Relaxed structures from a DFT study of Au on Hf's site in HfO2 (Pca21)

They can include metastable forms and reference structures, such as a clean host or a free molecule. Learned potentials proposed many of the starting structures, and made any amorphous part.

A periodic cell (AuHf31O64, charge +1), relaxed in HSE06:
96
Lattice="10.4923 0 0 5.2462 -10.0601 0 5.2462 0 -10.1175" pbc="T T T"
Hf 15.902 -8.866 -10.104
Hf 18.531 -6.241 -10.073
Hf 13.319 -6.125 -10.084
Hf 8.092 -1.22 -10.107
Au 10.915 -8.815 -9.897
O 19.909 -9.831 -8.969
O 6.71 -0.104 -8.874
O 14.571 -9.872 -8.847
O 11.894 -5.208 -8.824
O 17.155 -5.208 -8.846
O 9.273 -4.794 -8.831
O 14.522 -4.806 -8.843
O 11.965 -0.139 -8.842
O 16.455 -7.855 -8.308
O 8.583 -7.155 -8.269
O 13.828 -7.166 -8.294
O 5.98 -2.821 -8.337
O 11.219 -2.833 -8.34
O 8.575 -2.132 -8.3
O 13.831 -2.111 -8.278
O 11.163 -7.872 -8.173
Hf 18.203 -8.836 -7.571
Hf 15.581 -6.176 -7.566
Hf 7.694 -3.839 -7.575
Hf 12.945 -3.818 -7.559
Hf 5.083 -1.178 -7.577
Hf 10.366 -1.163 -7.577
Hf 13.041 -8.845 -7.519
Hf 10.293 -6.106 -7.532
O 9.099 -9.858 -6.367
O 6.495 -0.176 -6.355
O 14.362 -9.863 -6.326
O 6.459 -5.202 -6.311
O 11.705 -5.176 -6.297
O 9.071 -4.823 -6.303
O 14.33 -4.823 -6.306
O 11.721 -0.171 -6.309
O 7.168 -7.881 -5.775
O 12.416 -7.87 -5.774
O 9.784 -7.177 -5.752
O 15.027 -7.203 -5.788
O 7.147 -2.85 -5.788
O 12.401 -2.832 -5.78
O 9.79 -2.165 -5.807
O 4.544 -2.15 -5.779
Hf 10.663 -8.878 -5.072
Hf 8.042 -1.173 -5.069
Hf 13.286 -1.156 -5.06
Hf 15.912 -8.883 -5.046
Hf 8.034 -6.2 -5.031
Hf 13.297 -6.183 -5.027
Hf 5.41 -3.843 -5.036
Hf 10.658 -3.822 -5.011
O 9.258 -9.85 -3.814
O 14.513 -9.866 -3.835
O 6.644 -5.218 -3.782
O 11.911 -5.214 -3.78
O 9.281 -4.861 -3.786
O 14.534 -4.849 -3.771
O 6.634 -0.203 -3.81
O 11.897 -0.21 -3.762
O 5.969 -7.885 -3.265
O 11.172 -7.886 -3.27
O 3.329 -2.182 -3.272
O 8.584 -2.215 -3.321
O 8.546 -7.19 -3.209
O 13.837 -7.208 -3.235
O 5.953 -2.861 -3.241
O 11.2 -2.869 -3.224
Hf 7.682 -8.895 -2.541
Hf 12.921 -8.897 -2.536
Hf 5.099 -6.234 -2.517
Hf 10.328 -6.206 -2.522
Hf 7.703 -3.859 -2.534
Hf 12.952 -3.867 -2.518
Hf 5.059 -1.17 -2.547
Hf 10.249 -1.162 -2.513
O 8.859 -0.01 -1.41
O 9.003 -9.915 -1.275
O 11.712 -5.219 -1.255
O 9.101 -4.824 -1.259
O 6.342 -0.171 -1.251
O 1.039 -0.036 -1.258
O 6.489 -5.246 -1.25
O 3.853 -4.943 -1.236
O 12.407 -7.884 -0.724
O 4.63 -7.32 -0.653
O 9.751 -7.203 -0.723
O 7.154 -2.87 -0.741
O 1.914 -2.832 -0.746
O 4.524 -2.216 -0.741
O 9.774 -2.197 -0.722
O 7.21 -7.908 -0.611
Hf 5.431 -3.877 -0.002
Hf 10.673 -3.848 -0.015
Hf 8.013 -1.184 -0.021

A periodic cell (AuHf31O64, net moment 1 μB), relaxed in HSE06:
96
Lattice="10.4923 0 0 5.2462 -10.0601 0 5.2462 0 -10.1175" pbc="T T T"
Hf 13.291 -6.173 -10.101
Hf 18.509 -6.226 -10.085
Au 10.765 -8.743 -9.891
O 14.525 -9.877 -8.867
O 19.79 -9.786 -8.931
O 11.913 -0.173 -8.874
O 6.624 -0.089 -8.909
O 11.864 -5.241 -8.832
O 17.123 -5.221 -8.837
O 9.242 -4.788 -8.843
O 14.493 -4.824 -8.847
O 16.436 -7.878 -8.309
O 8.572 -7.153 -8.261
O 13.806 -7.191 -8.299
O 11.195 -2.864 -8.332
O 5.943 -2.838 -8.312
O 8.534 -2.12 -8.286
O 13.81 -2.112 -8.288
O 11.189 -7.902 -7.901
Hf 18.182 -8.861 -7.602
Hf 15.563 -6.191 -7.572
Hf 7.679 -3.833 -7.583
Hf 12.936 -3.836 -7.576
Hf 5.071 -1.151 -7.607
Hf 10.333 -1.177 -7.604
Hf 13.018 -8.891 -7.543
Hf 10.268 -6.105 -7.522
O 9.101 -9.854 -6.367
O 6.502 -0.219 -6.355
O 11.722 -0.184 -6.361
O 14.368 -9.878 -6.332
O 6.446 -5.212 -6.313
O 11.703 -5.192 -6.296
O 9.064 -4.826 -6.303
O 14.319 -4.831 -6.315
O 7.17 -7.893 -5.784
O 15.036 -7.196 -5.78
O 7.161 -2.876 -5.765
O 12.406 -2.849 -5.783
O 4.551 -2.155 -5.796
O 9.8 -2.175 -5.803
O 12.463 -7.924 -5.706
O 9.791 -7.156 -5.695
Hf 10.677 -8.882 -5.086
Hf 15.916 -8.899 -5.071
Hf 8.054 -1.19 -5.061
Hf 13.294 -1.164 -5.085
Hf 8.025 -6.217 -5.022
Hf 13.296 -6.195 -5.026
Hf 5.408 -3.85 -5.047
Hf 10.661 -3.835 -5.008
O 11.893 -0.185 -3.857
O 9.267 -9.873 -3.826
O 14.525 -9.876 -3.833
O 6.645 -5.228 -3.778
O 11.91 -5.222 -3.777
O 9.279 -4.865 -3.782
O 14.537 -4.859 -3.779
O 6.645 -0.209 -3.816
O 3.329 -2.185 -3.276
O 8.595 -2.216 -3.298
O 5.953 -7.917 -3.249
O 11.175 -7.913 -3.249
O 8.535 -7.204 -3.192
O 13.831 -7.205 -3.222
O 5.954 -2.869 -3.244
O 11.207 -2.877 -3.217
Hf 5.074 -1.169 -2.558
Hf 7.673 -8.955 -2.535
Hf 12.945 -8.913 -2.543
Hf 5.096 -6.241 -2.517
Hf 10.311 -6.232 -2.524
Hf 7.706 -3.862 -2.533
Hf 12.954 -3.869 -2.507
Hf 10.32 -1.151 -2.5
O 14.207 -10.024 -1.387
O 1.374 -0.374 -1.378
O 9.117 -9.856 -1.278
O 11.698 -5.252 -1.257
O 6.473 -5.241 -1.252
O 3.847 -4.923 -1.252
O 9.086 -4.84 -1.258
O 6.418 -0.2 -1.277
O 4.522 -2.198 -0.753
O 7.119 -7.924 -0.652
O 12.406 -7.905 -0.717
O 9.747 -7.203 -0.703
O 1.956 -2.941 -0.671
O 7.156 -2.875 -0.729
O 9.794 -2.193 -0.708
O 4.554 -7.236 -0.647
Hf 10.659 -8.895 -0.015
Hf 5.408 -3.875 -0.011
Hf 10.666 -3.868 -0.006
Hf 2.802 -1.181 -0.05
Hf 8.027 -1.173 -0.039

A periodic cell (AuHf31O64, charge -1), relaxed in HSE06:
96
Lattice="10.4923 0 0 5.2462 -10.0601 0 5.2462 0 -10.1175" pbc="T T T"
Hf 13.278 -6.178 -10.114
Hf 18.524 -6.22 -10.096
Au 10.757 -8.723 -9.939
O 19.771 -9.769 -8.97
O 14.518 -9.879 -8.89
O 14.49 -4.826 -8.852
O 11.898 -0.183 -8.895
O 6.613 -0.052 -8.935
O 11.856 -5.273 -8.82
O 17.121 -5.227 -8.839
O 9.242 -4.801 -8.848
O 16.425 -7.884 -8.308
O 8.577 -7.159 -8.257
O 13.77 -7.189 -8.291
O 11.195 -2.871 -8.332
O 5.948 -2.833 -8.317
O 8.54 -2.13 -8.298
O 13.812 -2.116 -8.301
Hf 5.075 -1.123 -7.653
Hf 18.184 -8.872 -7.632
Hf 15.557 -6.188 -7.58
Hf 7.692 -3.845 -7.592
Hf 12.937 -3.843 -7.581
Hf 10.322 -1.171 -7.624
Hf 12.97 -8.875 -7.516
O 11.151 -7.97 -7.499
Hf 10.29 -6.181 -7.476
O 14.383 -9.877 -6.358
O 9.112 -9.846 -6.398
O 6.533 -0.28 -6.365
O 11.734 -0.189 -6.388
O 6.445 -5.212 -6.32
O 11.726 -5.213 -6.279
O 9.069 -4.833 -6.308
O 14.328 -4.823 -6.321
O 7.192 -7.894 -5.796
O 15.065 -7.176 -5.782
O 7.181 -2.894 -5.758
O 12.411 -2.852 -5.79
O 9.807 -2.178 -5.814
O 4.559 -2.147 -5.821
O 9.788 -7.087 -5.562
O 12.601 -8.015 -5.5
Hf 10.716 -8.841 -5.163
Hf 15.923 -8.901 -5.099
Hf 5.412 -3.833 -5.06
Hf 8.059 -1.186 -5.076
Hf 13.309 -1.155 -5.109
Hf 8.006 -6.204 -5.007
Hf 13.318 -6.193 -5.003
Hf 10.665 -3.842 -5.015
O 14.53 -9.868 -3.858
O 9.269 -9.847 -3.864
O 11.892 -0.177 -3.894
O 6.638 -5.209 -3.77
O 11.913 -5.218 -3.77
O 14.544 -4.851 -3.783
O 9.272 -4.841 -3.777
O 6.634 -0.215 -3.833
O 5.946 -7.908 -3.277
O 5.95 -2.853 -3.252
O 3.331 -2.177 -3.3
O 8.595 -2.21 -3.305
O 11.149 -7.919 -3.223
O 13.831 -7.173 -3.176
O 11.203 -2.871 -3.227
O 8.504 -7.175 -3.15
Hf 7.663 -8.956 -2.554
Hf 12.932 -8.903 -2.58
Hf 5.071 -1.142 -2.587
Hf 5.098 -6.239 -2.508
Hf 10.301 -6.228 -2.53
Hf 12.952 -3.852 -2.509
Hf 7.702 -3.845 -2.531
Hf 10.322 -1.14 -2.508
O 14.178 -10.041 -1.433
O 1.423 -0.429 -1.433
O 9.127 -9.833 -1.3
O 11.698 -5.253 -1.259
O 3.846 -4.896 -1.26
O 9.079 -4.83 -1.256
O 6.412 -0.196 -1.293
O 6.468 -5.228 -1.244
O 4.521 -2.188 -0.763
O 7.108 -7.915 -0.688
O 12.415 -7.911 -0.711
O 4.55 -7.215 -0.661
O 9.755 -7.186 -0.686
O 1.962 -2.948 -0.664
O 7.154 -2.87 -0.726
O 9.804 -2.186 -0.714
Hf 2.802 -1.162 -0.062
Hf 8.029 -1.162 -0.057
Hf 10.657 -8.891 -0.03
Hf 5.393 -3.874 -0.004
Hf 10.67 -3.865 -0.007

A periodic cell (AuHf31O64, charge -2, net moment 1 μB), relaxed in HSE06:
96
Lattice="10.4923 0 0 5.2462 -10.0601 0 5.2462 0 -10.1175" pbc="T T T"
Hf 15.918 -3.871 -10.11
Au 10.739 -8.698 -9.959
O 14.518 -9.883 -8.882
O 19.697 -9.873 -8.884
O 9.246 -4.818 -8.853
O 11.867 -0.211 -8.885
O 11.86 -5.287 -8.829
O 17.123 -5.239 -8.838
O 14.501 -4.846 -8.847
O 6.66 -0.177 -8.844
O 16.43 -7.906 -8.296
O 8.574 -7.175 -8.267
O 13.773 -7.217 -8.304
O 5.943 -2.865 -8.294
O 11.197 -2.891 -8.311
O 8.567 -2.167 -8.29
O 13.819 -2.181 -8.292
Hf 18.2 -8.906 -7.636
Hf 15.559 -6.208 -7.588
Hf 7.691 -3.86 -7.592
Hf 12.94 -3.872 -7.58
Hf 10.319 -1.185 -7.62
Hf 5.078 -1.131 -7.64
Hf 12.95 -8.913 -7.535
O 11.148 -7.99 -7.538
Hf 10.291 -6.206 -7.495
O 9.114 -9.854 -6.356
O 14.375 -9.891 -6.352
O 11.74 -0.205 -6.38
O 6.447 -5.226 -6.32
O 11.724 -5.232 -6.283
O 9.075 -4.842 -6.313
O 14.333 -4.84 -6.322
O 6.515 -0.28 -6.313
O 7.199 -7.903 -5.795
O 15.063 -7.187 -5.787
O 7.19 -2.898 -5.755
O 12.422 -2.868 -5.774
O 4.558 -2.161 -5.796
O 9.812 -2.18 -5.795
O 9.797 -7.1 -5.585
O 12.588 -8.013 -5.515
Hf 10.715 -8.852 -5.137
Hf 15.933 -8.904 -5.099
Hf 5.421 -3.843 -5.058
Hf 8.06 -1.187 -5.061
Hf 13.312 -1.162 -5.088
Hf 8.017 -6.213 -5.014
Hf 13.315 -6.205 -5.011
Hf 10.669 -3.851 -5.023
O 11.894 -0.175 -3.881
O 9.287 -9.857 -3.842
O 14.539 -9.863 -3.845
O 6.659 -5.197 -3.778
O 11.915 -5.217 -3.773
O 9.281 -4.835 -3.779
O 14.543 -4.847 -3.792
O 6.651 -0.212 -3.803
O 5.955 -7.885 -3.305
O 3.33 -2.168 -3.274
O 8.593 -2.201 -3.289
O 11.164 -7.915 -3.215
O 8.542 -7.18 -3.19
O 13.827 -7.173 -3.193
O 11.196 -2.864 -3.228
O 5.949 -2.85 -3.249
Hf 12.942 -8.9 -2.557
Hf 5.078 -1.141 -2.56
Hf 7.672 -8.928 -2.542
Hf 5.091 -6.228 -2.505
Hf 10.313 -6.223 -2.53
Hf 7.704 -3.843 -2.525
Hf 12.945 -3.842 -2.509
Hf 10.329 -1.134 -2.493
O 14.186 -10.042 -1.41
O 1.42 -0.411 -1.417
O 9.131 -9.826 -1.287
O 6.466 -5.199 -1.254
O 11.711 -5.242 -1.263
O 3.845 -4.81 -1.272
O 9.083 -4.834 -1.26
O 6.42 -0.189 -1.278
O 7.211 -7.851 -0.799
O 12.43 -7.918 -0.698
O 9.811 -7.164 -0.681
O 4.519 -7.102 -0.725
O 1.952 -2.933 -0.656
O 7.156 -2.867 -0.717
O 4.536 -2.164 -0.734
O 9.806 -2.194 -0.705
Hf 10.657 -8.89 -0.022
Hf 8.031 -6.2 -0.01
Hf 13.297 -6.207 0.001
Hf 5.392 -3.866 -0.004
Hf 2.788 -1.15 -0.038
Hf 8.039 -1.164 -0.023

A periodic cell (AuHf31O64, charge -3), relaxed in HSE06:
96
Lattice="10.4923 0 0 5.2462 -10.0601 0 5.2462 0 -10.1175" pbc="T T T"
Hf 13.262 -6.196 -10.113
Hf 15.914 -3.877 -10.098
Hf 10.633 -3.831 -10.113
Hf 13.31 -1.143 -10.112
Au 11.13 -8.121 -9.649
O 14.494 -9.885 -8.878
O 9.267 -4.855 -8.861
O 14.515 -4.871 -8.85
O 11.834 -0.228 -8.888
O 19.652 -9.935 -8.821
O 17.131 -5.252 -8.846
O 11.884 -5.235 -8.816
O 6.713 -0.366 -8.719
O 16.423 -7.93 -8.291
O 8.556 -7.181 -8.273
O 13.765 -7.225 -8.286
O 5.928 -2.913 -8.272
O 11.205 -2.886 -8.289
O 8.609 -2.232 -8.314
O 13.837 -2.237 -8.306
Hf 18.219 -8.94 -7.651
O 11.047 -8.085 -7.579
Hf 15.565 -6.23 -7.599
Hf 7.681 -3.871 -7.599
Hf 12.95 -3.876 -7.575
Hf 10.306 -1.195 -7.625
Hf 5.077 -1.128 -7.638
Hf 12.923 -8.955 -7.546
Hf 10.279 -6.2 -7.507
O 14.355 -9.912 -6.354
O 11.744 -0.23 -6.384
O 9.11 -9.865 -6.316
O 6.446 -5.246 -6.318
O 11.711 -5.243 -6.285
O 9.077 -4.853 -6.323
O 14.339 -4.851 -6.326
O 6.489 -0.274 -6.248
O 7.205 -7.92 -5.809
O 15.052 -7.209 -5.81
O 7.193 -2.9 -5.764
O 12.426 -2.889 -5.755
O 4.55 -2.186 -5.785
O 9.81 -2.186 -5.786
O 12.536 -7.985 -5.594
O 9.808 -7.113 -5.628
Hf 10.703 -8.868 -5.095
Hf 15.933 -8.914 -5.123
Hf 5.428 -3.859 -5.06
Hf 13.315 -1.186 -5.081
Hf 8.024 -6.234 -5.025
Hf 13.309 -6.213 -5.038
Hf 10.667 -3.852 -5.014
Hf 8.056 -1.192 -5.035
O 11.89 -0.2 -3.884
O 9.301 -9.886 -3.826
O 14.554 -9.868 -3.839
O 6.688 -5.187 -3.781
O 11.917 -5.219 -3.776
O 14.548 -4.852 -3.796
O 9.289 -4.842 -3.778
O 6.678 -0.192 -3.765
O 5.964 -7.872 -3.394
O 8.599 -7.219 -3.272
O 13.82 -7.189 -3.274
O 5.948 -2.837 -3.26
O 3.325 -2.167 -3.252
O 8.592 -2.203 -3.277
O 11.181 -7.907 -3.213
O 11.19 -2.859 -3.223
Hf 7.673 -8.937 -2.592
Hf 12.971 -8.882 -2.514
Hf 5.088 -6.252 -2.516
Hf 10.309 -6.227 -2.524
Hf 7.694 -3.837 -2.51
Hf 12.941 -3.844 -2.51
Hf 5.087 -1.146 -2.53
Hf 10.335 -1.118 -2.463
O 14.198 -10.039 -1.391
O 1.378 -0.316 -1.375
O 9.106 -9.806 -1.284
O 11.709 -5.237 -1.265
O 3.833 -4.766 -1.264
O 9.064 -4.839 -1.26
O 6.417 -0.176 -1.264
O 6.417 -5.159 -1.248
O 7.227 -7.674 -1.08
O 4.39 -7.169 -0.895
O 12.387 -7.911 -0.694
O 9.807 -7.156 -0.667
O 1.929 -2.907 -0.668
O 7.147 -2.843 -0.717
O 9.805 -2.204 -0.702
O 4.531 -2.134 -0.722
Hf 10.64 -8.894 -0.016
Hf 13.32 -6.222 -0.022
Hf 2.743 -1.128 -0.028

A periodic cell (AuHf31O64, charge +1), relaxed in DD-RSH-CAM:
96
Lattice="10.4923 0 0 5.2462 -10.0601 0 5.2462 0 -10.1175" pbc="T T T"
Hf 15.902 -8.861 -10.093
Hf 18.529 -6.243 -10.062
Hf 13.32 -6.128 -10.074
Hf 10.678 -3.874 -10.109
Hf 8.094 -1.226 -10.097
Au 10.922 -8.816 -9.9
O 19.928 -9.838 -8.971
O 6.727 -0.087 -8.877
O 14.585 -9.884 -8.844
O 11.905 -5.196 -8.82
O 17.165 -5.197 -8.842
O 9.284 -4.805 -8.826
O 14.532 -4.817 -8.839
O 11.978 -0.127 -8.84
O 16.465 -7.842 -8.318
O 8.588 -7.161 -8.274
O 13.837 -7.177 -8.303
O 5.992 -2.807 -8.349
O 11.231 -2.821 -8.35
O 8.59 -2.147 -8.309
O 13.843 -2.121 -8.29
O 11.172 -7.86 -8.196
Hf 18.202 -8.83 -7.561
Hf 15.581 -6.179 -7.557
Hf 7.695 -3.836 -7.567
Hf 5.084 -1.178 -7.574
Hf 10.367 -1.167 -7.568
Hf 13.041 -8.842 -7.512
Hf 10.292 -6.11 -7.522
Hf 12.946 -3.814 -7.55
O 9.09 -9.867 -6.367
O 6.486 -0.164 -6.354
O 14.352 -9.873 -6.324
O 6.447 -5.191 -6.307
O 11.694 -5.164 -6.293
O 9.06 -4.835 -6.3
O 14.319 -4.834 -6.301
O 11.713 -0.161 -6.306
O 7.157 -7.869 -5.784
O 12.406 -7.858 -5.785
O 9.773 -7.189 -5.762
O 15.016 -7.215 -5.798
O 7.138 -2.839 -5.798
O 12.39 -2.819 -5.791
O 4.534 -2.16 -5.793
O 9.78 -2.176 -5.816
Hf 10.663 -8.875 -5.065
Hf 8.041 -1.176 -5.062
Hf 13.286 -1.16 -5.054
Hf 15.91 -8.88 -5.039
Hf 8.033 -6.203 -5.021
Hf 13.296 -6.187 -5.018
Hf 5.408 -3.837 -5.028
Hf 10.656 -3.818 -5.002
O 9.265 -9.861 -3.812
O 14.522 -9.877 -3.834
O 6.653 -5.207 -3.777
O 11.921 -5.203 -3.776
O 9.29 -4.871 -3.782
O 14.543 -4.86 -3.767
O 6.641 -0.193 -3.808
O 11.906 -0.197 -3.764
O 5.979 -7.874 -3.275
O 11.182 -7.873 -3.282
O 5.962 -2.849 -3.251
O 3.338 -2.193 -3.285
O 8.593 -2.227 -3.332
O 8.555 -7.202 -3.219
O 13.847 -7.218 -3.242
O 11.21 -2.858 -3.235
Hf 7.68 -8.894 -2.534
Hf 12.918 -8.894 -2.529
Hf 5.1 -6.238 -2.509
Hf 10.327 -6.209 -2.513
Hf 7.704 -3.855 -2.526
Hf 12.952 -3.864 -2.51
Hf 5.058 -1.173 -2.539
Hf 10.247 -1.165 -2.506
O 8.84 -0.031 -1.418
O 8.988 -9.929 -1.274
O 11.701 -5.206 -1.252
O 9.091 -4.834 -1.255
O 1.023 -0.026 -1.263
O 6.48 -5.239 -1.244
O 3.845 -4.956 -1.232
O 6.329 -0.157 -1.249
O 7.143 -2.859 -0.751
O 1.906 -2.822 -0.754
O 4.515 -2.228 -0.75
O 12.399 -7.871 -0.734
O 4.628 -7.34 -0.657
O 9.745 -7.212 -0.731
O 9.764 -2.21 -0.734
O 7.202 -7.903 -0.613
Hf 10.672 -3.844 -0.007
Hf 8.013 -1.189 -0.013

A periodic cell (AuHf31O64, net moment 1 μB), relaxed in DD-RSH-CAM:
96
Lattice="10.4923 0 0 5.2462 -10.0601 0 5.2462 0 -10.1175" pbc="T T T"
Hf 13.288 -6.178 -10.093
Hf 18.506 -6.228 -10.077
Au 10.763 -8.733 -9.889
O 14.537 -9.886 -8.862
O 19.797 -9.784 -8.93
O 11.921 -0.163 -8.874
O 6.634 -0.064 -8.911
O 11.869 -5.233 -8.827
O 17.129 -5.21 -8.833
O 9.246 -4.79 -8.839
O 14.499 -4.835 -8.843
O 16.447 -7.865 -8.322
O 8.58 -7.156 -8.267
O 13.813 -7.204 -8.31
O 11.204 -2.854 -8.343
O 5.952 -2.821 -8.325
O 8.544 -2.129 -8.294
O 13.82 -2.12 -8.3
O 11.202 -7.892 -7.86
Hf 18.184 -8.857 -7.598
Hf 15.563 -6.195 -7.565
Hf 7.674 -3.824 -7.578
Hf 12.937 -3.832 -7.568
Hf 10.336 -1.183 -7.597
Hf 5.071 -1.146 -7.606
Hf 13.032 -8.9 -7.537
Hf 10.255 -6.088 -7.509
O 9.095 -9.862 -6.366
O 6.496 -0.209 -6.353
O 11.716 -0.173 -6.362
O 14.363 -9.89 -6.327
O 6.432 -5.2 -6.309
O 11.689 -5.175 -6.291
O 9.05 -4.834 -6.299
O 14.306 -4.842 -6.311
O 7.16 -7.88 -5.795
O 15.025 -7.21 -5.792
O 7.151 -2.865 -5.775
O 12.398 -2.836 -5.794
O 4.543 -2.165 -5.811
O 9.793 -2.186 -5.812
O 12.453 -7.912 -5.723
O 9.78 -7.163 -5.705
Hf 10.677 -8.877 -5.08
Hf 15.918 -8.899 -5.064
Hf 8.056 -1.196 -5.052
Hf 13.297 -1.167 -5.08
Hf 8.023 -6.222 -5.011
Hf 13.295 -6.2 -5.018
Hf 5.405 -3.845 -5.04
Hf 10.661 -3.829 -4.996
O 11.906 -0.171 -3.862
O 9.278 -9.884 -3.823
O 14.536 -9.889 -3.833
O 6.654 -5.218 -3.774
O 11.921 -5.212 -3.773
O 9.29 -4.877 -3.778
O 14.547 -4.872 -3.776
O 6.656 -0.199 -3.814
O 5.963 -7.908 -3.256
O 11.184 -7.902 -3.262
O 5.964 -2.858 -3.255
O 3.341 -2.199 -3.29
O 8.605 -2.233 -3.312
O 8.545 -7.216 -3.203
O 13.842 -7.218 -3.233
O 11.219 -2.867 -3.227
Hf 5.076 -1.172 -2.55
Hf 7.674 -8.957 -2.527
Hf 12.945 -8.912 -2.536
Hf 5.095 -6.245 -2.508
Hf 10.31 -6.237 -2.515
Hf 7.707 -3.861 -2.525
Hf 12.956 -3.867 -2.499
Hf 10.323 -1.157 -2.491
O 14.191 -10.048 -1.396
O 1.386 -0.388 -1.392
O 9.112 -9.864 -1.273
O 11.688 -5.243 -1.254
O 9.076 -4.851 -1.254
O 6.409 -0.189 -1.275
O 6.464 -5.234 -1.246
O 3.838 -4.932 -1.249
O 4.512 -2.208 -0.764
O 7.103 -7.917 -0.656
O 12.396 -7.894 -0.728
O 4.54 -7.249 -0.653
O 9.737 -7.213 -0.712
O 1.949 -2.936 -0.677
O 7.144 -2.865 -0.741
O 9.785 -2.206 -0.719
Hf 10.658 -8.893 -0.009
Hf 5.407 -3.872 -0.005
Hf 10.666 -3.867 0.001
Hf 2.799 -1.183 -0.046
Hf 8.025 -1.176 -0.032

A periodic cell (AuHf31O64, charge -1), relaxed in DD-RSH-CAM:
96
Lattice="10.4923 0 0 5.2462 -10.0601 0 5.2462 0 -10.1175" pbc="T T T"
Hf 13.277 -6.179 -10.104
Hf 18.522 -6.224 -10.086
Hf 10.637 -3.87 -10.114
Au 10.757 -8.724 -9.937
O 19.776 -9.779 -8.968
O 14.526 -9.891 -8.888
O 11.906 -0.172 -8.893
O 6.621 -0.04 -8.932
O 11.866 -5.258 -8.818
O 17.129 -5.215 -8.836
O 9.249 -4.809 -8.846
O 14.499 -4.836 -8.849
O 16.434 -7.874 -8.318
O 8.582 -7.163 -8.263
O 13.78 -7.197 -8.301
O 11.205 -2.862 -8.341
O 5.958 -2.821 -8.328
O 8.551 -2.14 -8.309
O 13.822 -2.123 -8.312
Hf 18.186 -8.867 -7.626
Hf 15.56 -6.19 -7.571
Hf 7.693 -3.84 -7.586
Hf 12.94 -3.839 -7.574
Hf 10.324 -1.175 -7.617
Hf 5.077 -1.124 -7.647
Hf 12.969 -8.868 -7.509
O 11.163 -7.955 -7.515
Hf 10.291 -6.181 -7.47
O 9.106 -9.854 -6.397
O 14.375 -9.887 -6.354
O 6.525 -0.265 -6.36
O 11.727 -0.177 -6.386
O 6.436 -5.201 -6.316
O 11.715 -5.199 -6.276
O 9.059 -4.843 -6.304
O 14.32 -4.833 -6.318
O 7.182 -7.885 -5.804
O 15.056 -7.186 -5.791
O 7.171 -2.884 -5.769
O 12.403 -2.841 -5.8
O 4.551 -2.154 -5.831
O 9.797 -2.186 -5.822
O 9.779 -7.097 -5.575
O 12.592 -8.007 -5.506
Hf 10.714 -8.838 -5.154
Hf 15.921 -8.899 -5.091
Hf 5.41 -3.83 -5.053
Hf 8.056 -1.189 -5.07
Hf 13.309 -1.157 -5.102
Hf 8.005 -6.208 -5.001
Hf 13.318 -6.195 -4.995
Hf 10.663 -3.837 -5.009
O 9.279 -9.86 -3.86
O 14.538 -9.881 -3.856
O 11.904 -0.164 -3.895
O 6.648 -5.199 -3.767
O 11.922 -5.208 -3.768
O 9.282 -4.853 -3.775
O 14.553 -4.863 -3.78
O 6.642 -0.205 -3.828
O 5.956 -7.9 -3.283
O 5.96 -2.845 -3.262
O 3.34 -2.186 -3.308
O 8.604 -2.222 -3.317
O 11.158 -7.91 -3.231
O 8.513 -7.184 -3.159
O 13.841 -7.184 -3.185
O 11.213 -2.864 -3.237
Hf 12.932 -8.902 -2.571
Hf 5.074 -1.148 -2.58
Hf 7.666 -8.956 -2.547
Hf 5.099 -6.243 -2.501
Hf 10.302 -6.231 -2.521
Hf 7.704 -3.843 -2.525
Hf 12.954 -3.85 -2.503
Hf 10.324 -1.148 -2.502
O 14.167 -10.058 -1.437
O 1.419 -0.423 -1.435
O 9.121 -9.843 -1.296
O 11.69 -5.242 -1.256
O 3.838 -4.908 -1.257
O 9.07 -4.842 -1.253
O 6.403 -0.184 -1.29
O 6.46 -5.221 -1.239
O 4.51 -2.196 -0.771
O 7.096 -7.909 -0.689
O 12.405 -7.902 -0.72
O 4.54 -7.23 -0.667
O 9.745 -7.195 -0.695
O 1.952 -2.941 -0.674
O 7.144 -2.861 -0.738
O 9.794 -2.198 -0.725
Hf 2.797 -1.165 -0.059
Hf 8.026 -1.166 -0.052
Hf 10.653 -8.889 -0.022
Hf 10.668 -3.862 0
